Relaxed structures: K2LiGaF6

In K2LiGaF6, one K atom in 6 was replaced by Sr, Ag or Tl. All runs used one cell of 30 atoms, in which the atoms and the lattice relaxed.

K2LiGaF6 (Fm-3m), relaxed in r2SCAN+D3(BJ)-ATM:
{"group": "Fm-3m", "cell": {"a": 7.893}, "sites": [["F", "24e", 0, 0, 0.2597], ["Ga", "4b", 0, 0, 0.5], ["K", "8c", 0.25, 0.25, 0.25], ["Li", "4a", 0, 0, 0]]}

Sr substituting for K in K2LiGaF6 (Fm-3m), 1 in 6, spin-polarized, relaxed in HSE06:
30
Lattice="0 -4.0608 -4.0608 0 -4.0128 4.0128 -12.1583 0.024 4.0368" pbc="T T T"
F -3.952 -4.058 -2.169
F -3.952 -6.179 -0.048
F -10.218 -4.039 -0.029
Ga -8.098 -4.039 -0.029
F -5.907 -4.039 -0.029
Li -4.05 -4.039 -0.029
F -1.894 -4.039 -0.029
Ga -0.027 -4.039 -0.029
F -3.952 -1.899 -0.01
K -10.119 -6.045 1.978
K -6.041 -6.045 1.978
K -2.057 -6.045 1.978
F -8.348 -3.936 2.048
Sr -10.018 -2.008 2.002
K -6.04 -2.008 2.002
K -2.03 -2.008 2.002
F -12.115 -3.973 2.101
F -3.952 -4.02 2.111
F -8.348 -2.054 3.93
F -12.115 -5.922 4.05
F -10.307 -4.015 4.008
Li -8.173 -4.015 4.008
F -5.882 -4.015 4.008
Ga -3.977 -4.015 4.008
F -2.045 -4.015 4.008
Li -0.016 -4.015 4.008
F -12.115 -2.108 3.966
F -8.348 -5.975 4.086
F -12.115 -4.057 5.915
F -8.348 -4.093 5.968

Sr substituting for K in K2LiGaF6 (Fm-3m), 1 in 6, spin-polarized, relaxed in PBEsol (doubtful):
30
Lattice="0 -4.0302 -4.0302 0 -3.9871 3.9871 -12.0266 0.0215 4.0086" pbc="T T T"
F -3.938 -4.027 -2.131
F -3.938 -6.115 -0.043
F -10.128 -4.011 -0.026
Ga -7.987 -4.011 -0.026
F -5.904 -4.011 -0.026
Li -4.002 -4.011 -0.026
F -1.911 -4.011 -0.026
Ga -0.03 -4.011 -0.026
F -3.938 -1.906 -0.01
K -9.993 -6.004 1.967
K -5.995 -6.004 1.967
K -2.035 -6.004 1.967
F -8.204 -3.907 2.04
Sr -9.895 -1.995 1.989
K -5.985 -1.995 1.989
K -2.01 -1.995 1.989
F -3.938 -3.994 2.078
F -11.994 -3.946 2.071
F -11.994 -2.077 3.939
F -8.204 -2.047 3.901
F -11.994 -5.901 4.025
F -10.17 -3.989 3.982
Li -7.975 -3.989 3.982
F -5.868 -3.989 3.982
Ga -3.957 -3.989 3.982
F -2.031 -3.989 3.982
Li -0.026 -3.989 3.982
F -8.204 -5.931 4.064
F -8.204 -4.071 5.924
F -11.994 -4.032 5.894

Sr substituting for K in K2LiGaF6 (Fm-3m), 1 in 6, spin-polarized, relaxed in r2SCAN:
30
Lattice="0 -4.022 -4.022 0 -3.9776 3.9776 -12.0085 0.0222 3.9998" pbc="T T T"
F -3.923 -4.019 -2.132
F -3.923 -6.107 -0.045
F -10.106 -4.002 -0.027
Ga -7.964 -4.002 -0.027
F -5.843 -4.002 -0.027
Li -3.982 -4.002 -0.027
F -1.903 -4.002 -0.027
Ga -0.034 -4.002 -0.027
F -3.923 -1.897 -0.009
K -9.981 -5.991 1.962
K -5.997 -5.991 1.962
K -2.037 -5.991 1.962
F -8.206 -3.907 2.042
Sr -9.897 -1.991 1.984
K -5.977 -1.991 1.984
K -2.004 -1.991 1.984
F -3.923 -3.984 2.078
F -11.98 -3.939 2.068
F -11.98 -2.075 3.932
F -8.206 -2.049 3.9
F -11.98 -5.884 4.014
F -8.206 -5.91 4.045
F -10.167 -3.98 3.973
Li -7.983 -3.98 3.973
F -5.852 -3.98 3.973
Ga -3.947 -3.98 3.973
F -2.024 -3.98 3.973
Li -0.026 -3.98 3.973
F -8.206 -4.052 5.903
F -11.98 -4.02 5.877

Sr substituting for K in K2LiGaF6 (Fm-3m), 1 in 6, spin-polarized, relaxed in r2SCAN+D3(BJ)-ATM:
30
Lattice="0 -4.0047 -4.0047 0 -3.9616 3.9616 -11.9671 0.0216 3.9832" pbc="T T T"
F -3.909 -4.002 -2.118
F -3.909 -6.077 -0.044
F -10.069 -3.985 -0.026
Ga -7.932 -3.985 -0.026
F -5.813 -3.985 -0.026
Li -3.961 -3.985 -0.026
F -1.902 -3.985 -0.026
Ga -0.036 -3.985 -0.026
F -3.909 -1.894 -0.009
K -9.948 -5.966 1.954
K -5.981 -5.966 1.954
K -2.032 -5.966 1.954
F -8.177 -3.895 2.037
Sr -9.87 -1.983 1.976
K -5.958 -1.983 1.976
K -1.996 -1.983 1.976
F -3.909 -3.968 2.065
F -11.94 -3.923 2.055
F -11.94 -2.062 3.916
F -8.177 -2.043 3.888
F -11.94 -5.865 3.997
F -8.177 -5.884 4.026
F -10.131 -3.964 3.957
Li -7.951 -3.964 3.957
F -5.838 -3.964 3.957
Ga -3.935 -3.964 3.957
F -2.013 -3.964 3.957
Li -0.028 -3.964 3.957
F -11.94 -4.004 5.859
F -8.177 -4.032 5.877

Ag substituting for K in K2LiGaF6 (Fm-3m), 1 in 6, relaxed in HSE06:
{"group": "I-4m2", "cell": {"a": 5.636, "c": 23.959}, "sites": [["Ag", "2d", 0, 0.5, 0.75], ["F", "4e", 0, 0, 0.0794], ["F", "4e", 0, 0, 0.2528], ["F", "4e", 0, 0, 0.4114], ["F", "8g", 0.2388, 0.2388, 0], ["F", "16j", 0.2376, 0.2395, 0.6681], ["Ga", "2a", 0, 0, 0], ["Ga", "4e", 0, 0, 0.332], ["K", "2c", 0, 0.5, 0.25], ["K", "4f", 0, 0.5, 0.0837], ["K", "4f", 0, 0.5, 0.5843], ["Li", "2b", 0, 0, 0.5], ["Li", "4e", 0, 0, 0.1689]]}

Ag substituting for K in K2LiGaF6 (Fm-3m), 1 in 6, relaxed in PBEsol:
{"group": "I-4m2", "cell": {"a": 5.593, "c": 23.757}, "sites": [["Ag", "2d", 0, 0.5, 0.75], ["F", "4e", 0, 0, 0.0803], ["F", "4e", 0, 0, 0.252], ["F", "4e", 0, 0, 0.4121], ["F", "8g", 0.2409, 0.2409, 0], ["F", "16j", 0.2396, 0.2421, 0.6682], ["Ga", "2a", 0, 0, 0], ["Ga", "4e", 0, 0, 0.3318], ["K", "2c", 0, 0.5, 0.25], ["K", "4f", 0, 0.5, 0.0837], ["K", "4f", 0, 0.5, 0.5846], ["Li", "2b", 0, 0, 0.5], ["Li", "4e", 0, 0, 0.1685]]}

Ag substituting for K in K2LiGaF6 (Fm-3m), 1 in 6, relaxed in r2SCAN:
{"group": "I-4m2", "cell": {"a": 5.578, "c": 23.687}, "sites": [["Ag", "2d", 0, 0.5, 0.75], ["F", "4e", 0, 0, 0.0802], ["F", "4e", 0, 0, 0.2521], ["F", "4e", 0, 0, 0.4121], ["F", "8g", 0.2406, 0.2406, 0], ["F", "16j", 0.2393, 0.2417, 0.6681], ["Ga", "2a", 0, 0, 0], ["Ga", "4e", 0, 0, 0.3319], ["K", "2c", 0, 0.5, 0.25], ["K", "4f", 0, 0.5, 0.0838], ["K", "4f", 0, 0.5, 0.5844], ["Li", "2b", 0, 0, 0.5], ["Li", "4e", 0, 0, 0.1684]]}

Ag substituting for K in K2LiGaF6 (Fm-3m), 1 in 6, relaxed in r2SCAN+D3(BJ)-ATM:
{"group": "I-4m2", "cell": {"a": 5.556, "c": 23.587}, "sites": [["Ag", "2d", 0, 0.5, 0.75], ["F", "4e", 0, 0, 0.0804], ["F", "4e", 0, 0, 0.2519], ["F", "4e", 0, 0, 0.4124], ["F", "8g", 0.2412, 0.2412, 0], ["F", "16j", 0.24, 0.2423, 0.6681], ["Ga", "2a", 0, 0, 0], ["Ga", "4e", 0, 0, 0.3319], ["K", "2c", 0, 0.5, 0.25], ["K", "4f", 0, 0.5, 0.0838], ["K", "4f", 0, 0.5, 0.5844], ["Li", "2b", 0, 0, 0.5], ["Li", "4e", 0, 0, 0.1682]]}

Tl substituting for K in K2LiGaF6 (Fm-3m), 1 in 6, relaxed in HSE06:
{"group": "I-4m2", "cell": {"a": 5.646, "c": 24.798}, "sites": [["F", "4e", 0, 0, 0.0769], ["F", "4e", 0, 0, 0.2614], ["F", "4e", 0, 0, 0.4147], ["F", "8g", 0.2379, 0.2379, 0], ["F", "16j", 0.2375, 0.2413, 0.3384], ["Ga", "2a", 0, 0, 0], ["Ga", "4e", 0, 0, 0.3377], ["K", "2c", 0, 0.5, 0.25], ["K", "4f", 0, 0.5, 0.0814], ["K", "4f", 0, 0.5, 0.5815], ["Li", "2b", 0, 0, 0.5], ["Li", "4e", 0, 0, 0.1567], ["Tl", "2d", 0, 0.5, 0.75]]}

Tl substituting for K in K2LiGaF6 (Fm-3m), 1 in 6, relaxed in PBEsol:
{"group": "I-4m2", "cell": {"a": 5.647, "c": 24.04}, "sites": [["F", "4e", 0, 0, 0.0793], ["F", "4e", 0, 0, 0.2556], ["F", "4e", 0, 0, 0.4146], ["F", "8g", 0.239, 0.239, 0], ["F", "16j", 0.2369, 0.2418, 0.3358], ["Ga", "2a", 0, 0, 0], ["Ga", "4e", 0, 0, 0.3352], ["K", "2c", 0, 0.5, 0.25], ["K", "4f", 0, 0.5, 0.0821], ["K", "4f", 0, 0.5, 0.5825], ["Li", "2b", 0, 0, 0.5], ["Li", "4e", 0, 0, 0.1639], ["Tl", "2d", 0, 0.5, 0.75]]}

Tl substituting for K in K2LiGaF6 (Fm-3m), 1 in 6, relaxed in r2SCAN:
{"group": "I-4m2", "cell": {"a": 5.632, "c": 24.014}, "sites": [["F", "4e", 0, 0, 0.0791], ["F", "4e", 0, 0, 0.2562], ["F", "4e", 0, 0, 0.4147], ["F", "8g", 0.2386, 0.2386, 0], ["F", "16j", 0.2365, 0.2417, 0.3362], ["Ga", "2a", 0, 0, 0], ["Ga", "4e", 0, 0, 0.3356], ["K", "2c", 0, 0.5, 0.25], ["K", "4f", 0, 0.5, 0.0819], ["K", "4f", 0, 0.5, 0.5823], ["Li", "2b", 0, 0, 0.5], ["Li", "4e", 0, 0, 0.1632], ["Tl", "2d", 0, 0.5, 0.75]]}

Tl substituting for K in K2LiGaF6 (Fm-3m), 1 in 6, relaxed in r2SCAN+D3(BJ)-ATM:
{"group": "I-4m2", "cell": {"a": 5.611, "c": 23.895}, "sites": [["F", "4e", 0, 0, 0.0793], ["F", "4e", 0, 0, 0.2556], ["F", "4e", 0, 0, 0.4148], ["F", "8g", 0.2393, 0.2393, 0], ["F", "16j", 0.2369, 0.2424, 0.336], ["Ga", "2a", 0, 0, 0], ["Ga", "4e", 0, 0, 0.3354], ["K", "2c", 0, 0.5, 0.25], ["K", "4f", 0, 0.5, 0.082], ["K", "4f", 0, 0.5, 0.5824], ["Li", "2b", 0, 0, 0.5], ["Li", "4e", 0, 0, 0.1639], ["Tl", "2d", 0, 0.5, 0.75]]}
